Relaxed structures: Si2CGe

In Si2CGe, one Si atom in 24 (site 6 of 6) was replaced by B or Sn. All runs used one cell of 48 atoms, in which the atoms and the lattice relaxed.

Si2CGe (Pmm2), relaxed in r2SCAN+rVV10:
{"group": "Pmm2", "cell": {"a": 3.467, "b": 3.467, "c": 14.973}, "sites": [["C", "1a", 0, 0, 0.3196], ["C", "1a", 0, 0, 0.6555], ["C", "1d", 0.5, 0.5, 0.1912], ["Ge", "1a", 0, 0, 0.0222], ["Ge", "1d", 0.5, 0.5, 0.4879], ["Ge", "1d", 0.5, 0.5, 0.8235], ["Si", "1b", 0, 0.5, 0.2557], ["Si", "1b", 0, 0.5, 0.5881], ["Si", "1b", 0, 0.5, 0.923], ["Si", "1c", 0.5, 0, 0.1235], ["Si", "1c", 0.5, 0, 0.3875], ["Si", "1c", 0.5, 0, 0.7223]]}

B substituting for Si (site 6 of 6) in Si2CGe (Pmm2), 1 in 24, relaxed in r2SCAN:
{"group": "Fmm2", "cell": {"a": 6.87, "b": 13.786, "c": 29.944}, "sites": [["B", "4a", 0, 0, 0.0868], ["C", "8b", 0.25, 0.25, 0.2188], ["C", "8c", 0, 0.1224, 0.4543], ["C", "8c", 0, 0.1245, 0.9533], ["C", "8c", 0, 0.1252, 0.7846], ["C", "8c", 0, 0.1261, 0.2846], ["C", "8d", 0.2491, 0, 0.22], ["Ge", "8b", 0.25, 0.25, 0.0366], ["Ge", "8b", 0.25, 0.25, 0.3698], ["Ge", "8c", 0, 0.1124, 0.1307], ["Ge", "8c", 0, 0.1249, 0.6355], ["Ge", "8d", 0.2253, 0, 0.0421], ["Ge", "8d", 0.2491, 0, 0.3688], ["Si", "4a", 0, 0, 0.2527], ["Si", "4a", 0, 0, 0.4196], ["Si", "4a", 0, 0, 0.5853], ["Si", "4a", 0, 0, 0.7524], ["Si", "4a", 0, 0, 0.9191], ["Si", "8c", 0, 0.2478, 0.087], ["Si", "8c", 0, 0.249, 0.4205], ["Si", "8c", 0, 0.2491, 0.7518], ["Si", "16e", 0.2441, 0.124, 0.1854], ["Si", "16e", 0.2475, 0.1212, 0.9876], ["Si", "16e", 0.2498, 0.1257, 0.8188]]}

B substituting for Si (site 6 of 6) in Si2CGe (Pmm2), 1 in 24, relaxed in PBEsol:
{"group": "Fmm2", "cell": {"a": 6.821, "b": 13.621, "c": 30.221}, "sites": [["B", "4a", 0, 0, 0.0867], ["C", "8b", 0.25, 0.25, 0.2189], ["C", "8c", 0, 0.1225, 0.4544], ["C", "8c", 0, 0.1244, 0.9531], ["C", "8c", 0, 0.1251, 0.7845], ["C", "8c", 0, 0.1263, 0.2845], ["C", "8d", 0.2488, 0, 0.2202], ["Ge", "8b", 0.25, 0.25, 0.0368], ["Ge", "8b", 0.25, 0.25, 0.3698], ["Ge", "8c", 0, 0.1119, 0.1308], ["Ge", "8c", 0, 0.1244, 0.6363], ["Ge", "8d", 0.2242, 0, 0.0426], ["Ge", "8d", 0.2489, 0, 0.3685], ["Si", "4a", 0, 0, 0.253], ["Si", "4a", 0, 0, 0.4203], ["Si", "4a", 0, 0, 0.5854], ["Si", "4a", 0, 0, 0.7525], ["Si", "4a", 0, 0, 0.9196], ["Si", "8c", 0, 0.2486, 0.0873], ["Si", "8c", 0, 0.2489, 0.4213], ["Si", "8c", 0, 0.249, 0.7519], ["Si", "16e", 0.2425, 0.1239, 0.1862], ["Si", "16e", 0.2475, 0.1203, 0.9863], ["Si", "16e", 0.2498, 0.126, 0.8178]]}

B substituting for Si (site 6 of 6) in Si2CGe (Pmm2), 1 in 24, relaxed in r2SCAN+rVV10:
{"group": "Fmm2", "cell": {"a": 6.859, "b": 13.751, "c": 29.91}, "sites": [["B", "4a", 0, 0, 0.0868], ["C", "8b", 0.25, 0.25, 0.2188], ["C", "8c", 0, 0.1224, 0.4544], ["C", "8c", 0, 0.1245, 0.9533], ["C", "8c", 0, 0.1252, 0.7846], ["C", "8c", 0, 0.1261, 0.2846], ["C", "8d", 0.2491, 0, 0.22], ["Ge", "8b", 0.25, 0.25, 0.0366], ["Ge", "8b", 0.25, 0.25, 0.3698], ["Ge", "8c", 0, 0.1123, 0.1307], ["Ge", "8c", 0, 0.1248, 0.6356], ["Ge", "8d", 0.2252, 0, 0.0422], ["Ge", "8d", 0.2491, 0, 0.3688], ["Si", "4a", 0, 0, 0.2528], ["Si", "4a", 0, 0, 0.4196], ["Si", "4a", 0, 0, 0.5853], ["Si", "4a", 0, 0, 0.7524], ["Si", "4a", 0, 0, 0.9191], ["Si", "8c", 0, 0.2478, 0.087], ["Si", "8c", 0, 0.249, 0.4205], ["Si", "8c", 0, 0.2491, 0.7518], ["Si", "16e", 0.244, 0.124, 0.1854], ["Si", "16e", 0.2476, 0.1211, 0.9875], ["Si", "16e", 0.2498, 0.1257, 0.8188]]}

Sn substituting for Si (site 6 of 6) in Si2CGe (Pmm2), 1 in 24, relaxed in r2SCAN:
{"group": "Fmm2", "cell": {"a": 6.949, "b": 13.976, "c": 30.203}, "sites": [["C", "8b", 0.25, 0.25, 0.2222], ["C", "8c", 0, 0.1239, 0.2852], ["C", "8c", 0, 0.1248, 0.7852], ["C", "8c", 0, 0.1257, 0.9522], ["C", "8c", 0, 0.1283, 0.451], ["C", "8d", 0.2493, 0, 0.721], ["Ge", "8b", 0.25, 0.25, 0.0371], ["Ge", "8b", 0.25, 0.25, 0.368], ["Ge", "8c", 0, 0.1244, 0.6362], ["Ge", "8c", 0, 0.1342, 0.1399], ["Ge", "8d", 0.2319, 0, 0.5319], ["Ge", "8d", 0.2489, 0, 0.869], ["Si", "4a", 0, 0, 0.2532], ["Si", "4a", 0, 0, 0.4184], ["Si", "4a", 0, 0, 0.5873], ["Si", "4a", 0, 0, 0.7534], ["Si", "4a", 0, 0, 0.9191], ["Si", "8c", 0, 0.2485, 0.5868], ["Si", "8c", 0, 0.2488, 0.9176], ["Si", "8c", 0, 0.2492, 0.2541], ["Si", "16e", 0.247, 0.1259, 0.6881], ["Si", "16e", 0.2472, 0.1282, 0.4847], ["Si", "16e", 0.2497, 0.1243, 0.319], ["Sn", "4a", 0, 0, 0.0868]]}

Sn substituting for Si (site 6 of 6) in Si2CGe (Pmm2), 1 in 24, relaxed in PBEsol:
{"group": "Fmm2", "cell": {"a": 6.887, "b": 13.857, "c": 30.431}, "sites": [["C", "8b", 0.25, 0.25, 0.2224], ["C", "8c", 0, 0.1238, 0.2852], ["C", "8c", 0, 0.1249, 0.7852], ["C", "8c", 0, 0.1258, 0.9518], ["C", "8c", 0, 0.1281, 0.4505], ["C", "8d", 0.249, 0, 0.7214], ["Ge", "8b", 0.25, 0.25, 0.0368], ["Ge", "8b", 0.25, 0.25, 0.3676], ["Ge", "8c", 0, 0.124, 0.6367], ["Ge", "8c", 0, 0.1337, 0.1407], ["Ge", "8d", 0.2308, 0, 0.5313], ["Ge", "8d", 0.2488, 0, 0.8688], ["Si", "4a", 0, 0, 0.2536], ["Si", "4a", 0, 0, 0.419], ["Si", "4a", 0, 0, 0.5869], ["Si", "4a", 0, 0, 0.7539], ["Si", "4a", 0, 0, 0.9198], ["Si", "8c", 0, 0.2487, 0.9179], ["Si", "8c", 0, 0.249, 0.5874], ["Si", "8c", 0, 0.2492, 0.2545], ["Si", "16e", 0.246, 0.1257, 0.6895], ["Si", "16e", 0.2472, 0.1286, 0.4832], ["Si", "16e", 0.2498, 0.1242, 0.3183], ["Sn", "4a", 0, 0, 0.0864]]}

Sn substituting for Si (site 6 of 6) in Si2CGe (Pmm2), 1 in 24, relaxed in r2SCAN+rVV10:
{"group": "Fmm2", "cell": {"a": 6.933, "b": 13.943, "c": 30.171}, "sites": [["C", "8b", 0.25, 0.25, 0.2222], ["C", "8c", 0, 0.1238, 0.2852], ["C", "8c", 0, 0.1248, 0.7852], ["C", "8c", 0, 0.1257, 0.9522], ["C", "8c", 0, 0.1283, 0.451], ["C", "8d", 0.2493, 0, 0.721], ["Ge", "8b", 0.25, 0.25, 0.0371], ["Ge", "8b", 0.25, 0.25, 0.3679], ["Ge", "8c", 0, 0.1244, 0.6363], ["Ge", "8c", 0, 0.1342, 0.1399], ["Ge", "8d", 0.2317, 0, 0.5319], ["Ge", "8d", 0.2489, 0, 0.869], ["Si", "4a", 0, 0, 0.2532], ["Si", "4a", 0, 0, 0.4185], ["Si", "4a", 0, 0, 0.5872], ["Si", "4a", 0, 0, 0.7534], ["Si", "4a", 0, 0, 0.9193], ["Si", "8c", 0, 0.2485, 0.5868], ["Si", "8c", 0, 0.2488, 0.9176], ["Si", "8c", 0, 0.2492, 0.2541], ["Si", "16e", 0.2469, 0.1259, 0.6882], ["Si", "16e", 0.2472, 0.1282, 0.4846], ["Si", "16e", 0.2497, 0.1243, 0.3189], ["Sn", "4a", 0, 0, 0.0867]]}
